Relaxed structures: LaPtIn

Films of LaPtIn with (10-10) faces were cut to different thicknesses. Each has the bulk's composition, and bare surfaces. Indices refer to the conventional cell of the ordered crystal (P-62m). The in-plane lattice was held at the bulk's, and all atoms relaxed.

LaPtIn (P-62m), relaxed in r2SCAN (VASP):
{"group": "P-62m", "cell": {"a": 7.725, "c": 4.18}, "sites": [["In", "3f", 0, 0.2453, 0], ["La", "3g", 0, 0.5857, 0.5], ["Pt", "1b", 0, 0, 0.5], ["Pt", "2c", "1/3", "2/3", 0]]}

LaPtIn (P-62m), relaxed in PBEsol (Quantum ESPRESSO):
{"group": "P-62m", "cell": {"a": 7.6, "c": 4.167}, "sites": [["In", "3f", 0, 0.2461, 0], ["La", "3g", 0, 0.586, 0.5], ["Pt", "1b", 0, 0, 0.5], ["Pt", "2c", "1/3", "2/3", 0]]}

The (10-10) surface of LaPtIn (P-62m), 6.6 Å film, relaxed in r2SCAN (VASP):
9
Lattice="7.7208 0 0 0 4.1841 0 0 0 18.4508" pbc="T T F"
La 2.144 2.092 6.643
Pt 0.07 0 7.296
In 4.866 0 7.383
In 2.065 0 9.225
Pt 3.833 2.092 9.225
La 6.965 2.092 9.225
In 4.866 0 11.068
Pt 0.07 0 11.155
La 2.144 2.092 11.808

The (10-10) surface of LaPtIn (P-62m), 6.6 Å film, relaxed in PBEsol (Quantum ESPRESSO):
9
Lattice="7.5989 0 0 0 4.1675 0 0 0 18.4508" pbc="T T F"
La 2.096 2.084 6.673
Pt 0.06 0 7.299
In 4.79 0 7.431
In 2.032 0 9.225
Pt 3.784 2.084 9.225
La 6.887 2.084 9.225
In 4.79 0 11.02
Pt 0.06 0 11.152
La 2.096 2.084 11.778

The (10-10) surface of LaPtIn (P-62m), 13.2 Å film, relaxed in r2SCAN (VASP):
18
Lattice="7.7208 0 0 0 4.1841 0 0 0 25.0364" pbc="T T F"
La 2.198 2.092 6.626
Pt 0.09 0 7.24
In 4.883 0 7.252
Pt 3.836 2.092 9.127
La 6.999 2.092 9.157
In 2.006 0 9.285
In 4.785 0 10.783
Pt 7.7 0 11.389
La 2.247 2.092 11.987
La 6.107 2.092 13.05
Pt 3.839 0 13.648
In 0.925 0 14.253
In 5.866 0 15.751
La 3.138 2.092 15.879
Pt 7.696 2.092 15.91
In 1.023 0 17.784
Pt 3.95 0 17.796
La 6.059 2.092 18.41

The (10-10) surface of LaPtIn (P-62m), 13.2 Å film, relaxed in PBEsol (Quantum ESPRESSO):
18
Lattice="7.5989 0 0 0 4.1675 0 0 0 25.0364" pbc="T T F"
La 2.124 2.084 6.702
Pt 0.078 0 7.301
In 4.8 0 7.367
Pt 3.782 2.084 9.175
La 6.903 2.084 9.219
In 1.972 0 9.325
In 4.724 0 10.819
Pt 7.588 0 11.415
La 2.226 2.084 11.978
La 6.025 2.084 13.058
Pt 3.789 0 13.621
In 0.924 0 14.217
In 5.771 0 15.711
La 3.104 2.084 15.817
Pt 7.581 2.084 15.862
In 1 0 17.67
Pt 3.877 0 17.735
La 5.923 2.084 18.334

The (10-10) surface of LaPtIn (P-62m), 19.8 Å film, relaxed in r2SCAN (VASP):
27
Lattice="7.7208 0 0 0 4.1841 0 0 0 31.622" pbc="T T F"
La 2.208 2.092 6.592
Pt 0.097 0 7.197
In 4.898 0 7.188
Pt 3.836 2.092 9.102
La 7.008 2.092 9.113
In 2.005 0 9.242
In 4.807 0 10.739
Pt 7.708 0 11.354
La 2.251 2.092 11.932
La 6.108 2.092 13.035
Pt 3.844 0 13.594
In 0.916 0 14.168
In 5.828 0 15.811
La 3.171 2.092 15.811
Pt 7.719 2.092 15.811
In 0.916 0 17.454
Pt 3.844 0 18.028
La 6.108 2.092 18.587
La 2.251 2.092 19.69
Pt 7.708 0 20.268
In 4.807 0 20.883
In 2.005 0 22.38
Pt 3.836 2.092 22.52
La 7.008 2.092 22.509
Pt 0.097 0 24.425
In 4.898 0 24.434
La 2.208 2.092 25.03

The (10-10) surface of LaPtIn (P-62m), 19.8 Å film, relaxed in PBEsol (Quantum ESPRESSO):
27
Lattice="7.5989 0 0 0 4.1675 0 0 0 31.622" pbc="T T F"
La 2.13 2.084 6.706
Pt 0.082 0 7.296
In 4.806 0 7.349
Pt 3.781 2.084 9.18
La 6.908 2.084 9.217
In 1.969 0 9.327
In 4.737 0 10.817
Pt 7.589 0 11.422
La 2.228 2.084 11.976
La 6.021 2.084 13.081
Pt 3.793 0 13.623
In 0.918 0 14.184
In 5.733 0 15.811
Pt 0.004 2.084 15.811
La 3.127 2.084 15.811
In 0.918 0 17.438
Pt 3.793 0 17.999
La 6.021 2.084 18.541
La 2.228 2.084 19.646
Pt 7.589 0 20.2
In 4.737 0 20.805
In 1.969 0 22.295
Pt 3.781 2.084 22.442
La 6.908 2.084 22.405
Pt 0.082 0 24.326
In 4.806 0 24.273
La 2.13 2.084 24.916
